Relaxed structures: TaVMo

Films of TaVMo with (100) faces were cut to different thicknesses. Each has the bulk's composition, and bare surfaces. Indices refer to the conventional cell of the ordered crystal (P4/nmm). The in-plane lattice was held at the bulk's, and all atoms relaxed.

TaVMo (P4/nmm), relaxed in PBEsol:
{"group": "P4/nmm", "origin": 2, "cell": {"a": 3.123, "c": 9.403}, "sites": [["Mo", "2c", 0.25, 0.25, 0.2661], ["Ta", "2c", 0.25, 0.25, 0.9048], ["V", "2c", 0.25, 0.25, 0.5811]]}

TaVMo (P4/nmm), relaxed in r2SCAN+SOC:
{"group": "P4/nmm", "origin": 2, "cell": {"a": 3.145, "c": 9.475}, "sites": [["Mo", "2c", 0.25, 0.25, 0.2666], ["Ta", "2c", 0.25, 0.25, 0.9042], ["V", "2c", 0.25, 0.25, 0.582]]}

The (100) surface of TaVMo (P4/nmm), 4.7 Å film, relaxed in r2SCAN:
9
Lattice="3.1456 0 0 0 9.4717 0 0 0 16.1231" pbc="T T F"
Ta 1.573 0.93 6.586
V 1.573 3.957 6.763
Mo 1.573 6.946 6.856
Mo 0 2.45 8.062
V 0 5.372 8.062
Ta 0 8.746 8.062
Mo 1.573 6.946 9.267
V 1.573 3.957 9.36
Ta 1.573 0.93 9.537

The (100) surface of TaVMo (P4/nmm), 4.7 Å film, relaxed in PBEsol:
9
Lattice="3.1231 0 0 0 9.4028 0 0 0 16.1231" pbc="T T F"
Ta 1.562 0.91 6.594
V 1.562 3.946 6.764
Mo 1.562 6.892 6.83
Mo 0 2.435 8.062
V 0 5.349 8.062
Ta 0 8.661 8.062
Mo 1.562 6.892 9.293
V 1.562 3.946 9.359
Ta 1.562 0.91 9.529

The (100) surface of TaVMo (P4/nmm), 4.7 Å film, relaxed in r2SCAN+SOC:
9
Lattice="3.1446 0 0 0 9.4752 0 0 0 16.1231" pbc="T T F"
Ta 1.572 0.931 6.584
V 1.572 3.959 6.763
Mo 1.572 6.949 6.854
Mo 0 2.45 8.062
V 0 5.375 8.062
Ta 0 8.748 8.062
Mo 1.572 6.949 9.269
V 1.572 3.959 9.36
Ta 1.572 0.931 9.539

The (100) surface of TaVMo (P4/nmm), 6.2 Å film, relaxed in r2SCAN:
12
Lattice="3.1456 0 0 0 9.4717 0 0 0 17.6847" pbc="T T F"
Ta 1.573 0.987 6.607
V 1.573 4.184 6.582
Mo 1.573 6.507 6.582
Mo 0 2.489 8.001
Ta 0 8.543 7.971
V 0 5.506 8.174
V 1.573 3.966 9.51
Ta 1.573 0.929 9.714
Mo 1.573 6.983 9.684
Mo 0 2.965 11.103
V 0 5.287 11.102
Ta 0 8.485 11.077

The (100) surface of TaVMo (P4/nmm), 6.2 Å film, relaxed in PBEsol:
12
Lattice="3.1231 0 0 0 9.4028 0 0 0 17.6847" pbc="T T F"
Ta 1.562 0.973 6.611
V 1.562 4.172 6.593
Mo 1.562 6.493 6.603
Mo 0 2.475 8.001
Ta 0 8.485 7.982
V 0 5.464 8.184
V 1.562 3.939 9.5
Ta 1.562 0.918 9.703
Mo 1.562 6.928 9.683
Mo 0 2.91 11.082
V 0 5.23 11.092
Ta 0 8.429 11.073

The (100) surface of TaVMo (P4/nmm), 6.2 Å film, relaxed in r2SCAN+SOC:
12
Lattice="3.1446 0 0 0 9.4752 0 0 0 17.6847" pbc="T T F"
Ta 1.572 0.988 6.606
V 1.572 4.183 6.583
Mo 1.572 6.513 6.584
Mo 0 2.491 8
Ta 0 8.546 7.974
V 0 5.508 8.173
V 1.572 3.967 9.511
Ta 1.572 0.929 9.711
Mo 1.572 6.984 9.684
Mo 0 2.962 11.101
V 0 5.292 11.102
Ta 0 8.487 11.079

The (100) surface of TaVMo (P4/nmm), 7.8 Å film, relaxed in r2SCAN:
15
Lattice="3.1456 0 0 0 9.4717 0 0 0 19.2462" pbc="T T F"
Ta 1.573 1.038 6.575
Mo 1.573 6.588 6.624
V 1.573 4.177 6.655
Ta 0 8.587 7.923
Mo 0 2.514 8.007
V 0 5.5 8.193
Ta 1.573 0.875 9.623
V 1.573 3.914 9.623
Mo 1.573 7.053 9.623
V 0 5.5 11.053
Mo 0 2.514 11.239
Ta 0 8.587 11.324
V 1.573 4.177 12.591
Mo 1.573 6.588 12.622
Ta 1.573 1.038 12.671

The (100) surface of TaVMo (P4/nmm), 7.8 Å film, relaxed in PBEsol:
15
Lattice="3.1231 0 0 0 9.4028 0 0 0 19.2462" pbc="T T F"
Ta 1.562 1.023 6.583
V 1.562 4.138 6.678
Mo 1.562 6.575 6.655
Ta 0 8.527 7.926
Mo 0 2.491 8.02
V 0 5.451 8.198
Ta 1.562 0.856 9.623
V 1.562 3.89 9.623
Mo 1.562 6.997 9.623
V 0 5.451 11.049
Mo 0 2.491 11.227
Ta 0 8.527 11.32
V 1.562 4.138 12.568
Mo 1.562 6.575 12.592
Ta 1.562 1.023 12.663

The (100) surface of TaVMo (P4/nmm), 7.8 Å film, relaxed in r2SCAN+SOC:
15
Lattice="3.1446 0 0 0 9.4752 0 0 0 19.2462" pbc="T T F"
Ta 1.572 1.039 6.575
Mo 1.572 6.593 6.623
V 1.572 4.175 6.657
Ta 0 8.589 7.923
Mo 0 2.516 8.01
V 0 5.503 8.192
Ta 1.572 0.874 9.623
V 1.572 3.917 9.623
Mo 1.572 7.055 9.623
V 0 5.503 11.054
Mo 0 2.516 11.237
Ta 0 8.589 11.323
V 1.572 4.175 12.589
Mo 1.572 6.593 12.623
Ta 1.572 1.039 12.671
